Crystal record: Mg2CrMoO8 (I-4m2)

Mg2CrMoO8 was modelled from CaCrO4 (I41/amd) by replacing 50% of the Cr by Mo in an ordered pattern, then replacing Ca by Mg.

We optimised the atoms and lattice with plane-wave r2SCAN in VASP, keeping the symmetry. For comparison we relaxed it with PBE (VASP) and the machine-learned potential MACE-MPA-0.

Computing times, on virtual CPUs of a shared server
Method | k-points | One run
r2SCAN (VASP) | 5×5×5 | not given
r2SCAN (GPAW) | 5×5×5 | 13 min on 8 CPUs
PBE (VASP) | 5×5×5 | not given
MS2 (GPAW) | 5×5×5 | 12 min on 8 CPUs
MACE-MPA-0 | n/a | under 1 s on 1 CPU
One run is the wall time to compute the 12-atom cell from scratch, at fixed geometry with those k-points, plus any analysis of its bands, orbitals and charges, which differs between methods.

A machine-learned potential finds that this structure, once disturbed, distorts and gains at least 7 meV per atom. The properties listed below are for a state without spin. Of similar compositions that were left so, about one in seven turned out to have a magnetic state that lies lower, so the missing moment may come from the set-up.

data_Mg2CrMoO8
_symmetry_space_group_name_H-M 'I-4m2'
_symmetry_Int_Tables_number 119
_cell_length_a 6.683
_cell_length_b 6.683
_cell_length_c 6.365
_cell_angle_alpha 90
_cell_angle_beta 90
_cell_angle_gamma 90
loop_
_atom_site_label
_atom_site_fract_x
_atom_site_fract_y
_atom_site_fract_z
O1 0.3008 0 0.0951
O2 0 0.2073 0.3279
Mg1 0 0.5 0.25
Mg2 0 0 0
Mo1 0 0 0.5
Cr1 0.5 0 0.25

Mg has 8 O at 2.02 to 2.57 Å; Cr has 4 O at 1.66 Å; Mo has 4 O at 1.77 Å.

Property | r2SCAN | PBE | MACE-MPA-0
Band gap (eV) | 2.63 | 2.47 | n/a
Formation energy (eV/atom) | −2.302 | −2.179 | n/a
Volume per atom (Å³) | 11.84 | 12.22 | 12.48
Harmonic-mean hole mass (m_e) | 7.69 | 6.14 | n/a

In r2SCAN the gap is direct; the valence edge is mainly O p; the conduction edge is mainly Cr d.

At 0 K, MACE-MPA-0 finds it unstable, with imaginary vibration at the zone centre (down to 45i cm⁻¹).